Relaxed structures: IrRh

In IrRh, every Rh atom was replaced by Ni, Cu or Pt. Each began in the structure of IrRh, and the atoms and the lattice relaxed within its symmetry.

IrRh (R-3m), relaxed in LDA (Quantum ESPRESSO):
{"group": "R-3m", "cell": {"a": 2.674, "c": 13.119}, "sites": [["Ir", "3b", 0, 0, 0.5], ["Rh", "3a", 0, 0, 0]]}

IrRh (R-3m), relaxed in TM (VASP):
{"group": "R-3m", "cell": {"a": 2.696, "c": 13.244}, "sites": [["Ir", "3b", 0, 0, 0.5], ["Rh", "3a", 0, 0, 0]]}

IrCu (R-3m), relaxed in r2SCAN (VASP):
{"group": "R-3m", "cell": {"a": 2.678, "c": 12.716}, "sites": [["Cu", "3a", 0, 0, 0], ["Ir", "3b", 0, 0, 0.5]]}

IrCu (R-3m), relaxed in LDA (Quantum ESPRESSO):
{"group": "R-3m", "cell": {"a": 2.646, "c": 12.499}, "sites": [["Cu", "3a", 0, 0, 0], ["Ir", "3b", 0, 0, 0.5]]}

IrPt (R-3m), relaxed in r2SCAN (VASP):
{"group": "R-3m", "cell": {"a": 2.766, "c": 13.393}, "sites": [["Ir", "3b", 0, 0, 0.5], ["Pt", "3a", 0, 0, 0]]}

IrPt (R-3m), relaxed in LDA (Quantum ESPRESSO):
{"group": "R-3m", "cell": {"a": 2.732, "c": 13.238}, "sites": [["Ir", "3b", 0, 0, 0.5], ["Pt", "3a", 0, 0, 0]]}

IrPt (R-3m), relaxed in TM (VASP):
{"group": "R-3m", "cell": {"a": 2.75, "c": 13.327}, "sites": [["Ir", "3b", 0, 0, 0.5], ["Pt", "3a", 0, 0, 0]]}

IrPt (R-3m), held on the lattice of IrRh, relaxed in r2SCAN (VASP):
{"group": "R-3m", "cell": {"a": 2.705, "c": 13.282}, "sites": [["Ir", "3b", 0, 0, 0.5], ["Pt", "3a", 0, 0, 0]]}

IrPt (R-3m), held on the lattice of IrRh, relaxed in PBEsol (VASP):
{"group": "R-3m", "cell": {"a": 2.69, "c": 13.2}, "sites": [["Ir", "3b", 0, 0, 0.5], ["Pt", "3a", 0, 0, 0]]}

IrPt (R-3m), held on the lattice of IrRh, relaxed in LDA (Quantum ESPRESSO):
{"group": "R-3m", "cell": {"a": 2.674, "c": 13.119}, "sites": [["Ir", "3b", 0, 0, 0.5], ["Pt", "3a", 0, 0, 0]]}
